Relaxed structures: GeSi3O8

In GeSi3O8, every Ge atom was replaced by Zr, Sn or Hf. Each began in the structure of GeSi3O8, and the atoms and the lattice relaxed within its symmetry.

GeSi3O8 (C2/m), relaxed in rSCAN (VASP):
{"group": "C2/m", "cell": {"a": 8.453, "b": 5.447, "c": 4.237, "beta": 90.45}, "sites": [["Ge", "2c", 0, 0, 0.5], ["O", "4i", 0.1539, 0, 0.1789], ["O", "4i", 0.1554, 0.5, 0.1991], ["O", "8j", 0.0994, 0.2617, 0.698], ["Si", "2d", 0, 0.5, 0.5], ["Si", "4e", 0.25, 0.25, 0]]}

HfSi3O8 (C2/m), relaxed in PBEsol (GPAW):
{"group": "C2/m", "cell": {"a": 8.599, "b": 5.757, "c": 4.372, "beta": 92.27}, "sites": [["Hf", "2c", 0, 0, 0.5], ["O", "4i", 0.1534, 0, 0.1486], ["O", "4i", 0.1604, 0.5, 0.2178], ["O", "8j", 0.1014, 0.2806, 0.7082], ["Si", "2d", 0, 0.5, 0.5], ["Si", "4e", 0.25, 0.25, 0]]}

HfSi3O8 (C2/m), relaxed in rSCAN (VASP):
{"group": "C2/m", "cell": {"a": 8.542, "b": 5.713, "c": 4.34, "beta": 92.38}, "sites": [["Hf", "2c", 0, 0, 0.5], ["O", "4i", 0.1537, 0, 0.149], ["O", "4i", 0.1598, 0.5, 0.2172], ["O", "8j", 0.1016, 0.2805, 0.7081], ["Si", "2d", 0, 0.5, 0.5], ["Si", "4e", 0.25, 0.25, 0]]}

HfSi3O8 (C2/m), held on the lattice of GeSi3O8, relaxed in PBEsol (GPAW):
{"group": "C2/m", "cell": {"a": 8.516, "b": 5.492, "c": 4.27, "beta": 90.41}, "sites": [["Hf", "2c", 0, 0, 0.5], ["O", "4i", 0.153, 0, 0.149], ["O", "4i", 0.1574, 0.5, 0.2173], ["O", "8j", 0.1039, 0.2803, 0.7103], ["Si", "2d", 0, 0.5, 0.5], ["Si", "4e", 0.25, 0.25, 0]]}
